Computed properties of SnGe3STeSe2 (Aem2)

This crystal was modelled from SnGe3STe3 (Pm; itself made from GeTe by substitution) by replacing 66.7% of the Te by Se in an ordered pattern, then rearranging the S and Se atoms into a pattern of space group Aem2.

The geometry is from PBEsol (GPAW, 550 eV cutoff) under symmetry constraints. Values from the machine-learned potential PET-MAD-S 1.6 follow a separate relaxation.

Computing times, on virtual CPUs of a shared Intel Xeon server
Method | k-points | One run
PBEsol (GPAW) | 4×4×3 | 4 min on 4 CPUs
r2SCAN (VASP) | 4×4×3 | not given
mBEEF (VASP) | 4×4×3 | not given
HSE06 (VASP) | 2×2×2 | not given
PET-MAD-S 1.6 | n/a | under 1 s on 1 CPU
One run is the wall time to compute the 16-atom cell from scratch, at fixed geometry with those k-points, plus any analysis of its bands, orbitals and charges, which differs between methods.

A machine-learned potential finds that this structure, once disturbed, distorts and gains at least 21 meV per atom. The formation energy's elemental references include the S8 molecule. A review of the runs doubts the formation energy, as the cell's symmetry or starting geometry may have kept it from a lower structure.

Orthorhombic, Aem2 (No. 39), with a = 7.999 Å, b = 11.448 Å, c = 8.216 Å
Se 4a (0, 0, 0.285), 4c (0.262, 1/4, 0.021)
Ge 8d (0.241, 0.0039, 0.507), 4c (0.515, 1/4, 0.235)
Sn 4c (0.004, 1/4, 0.754)
S 4c (0.743, 1/4, 0.033)
Te 4b (1/2, 0, 0.278)

Sn has 2 S at 2.72 to 3.10 and 4 Se at 2.86 to 3.02 Å.

Formation energy (eV/atom): PBEsol gives −0.245, PET-MAD-S 1.6 gives −0.171
Volume per atom (Å³): PBEsol gives 23.51, PET-MAD-S 1.6 gives 25.19

It has no band gap in PBEsol.

At 0 K, PET-MAD-S 1.6 finds it unstable, with imaginary vibration at the zone centre (down to 115i cm⁻¹). In PBEsol another ordering, of space group Pm, lies 12 meV/atom lower.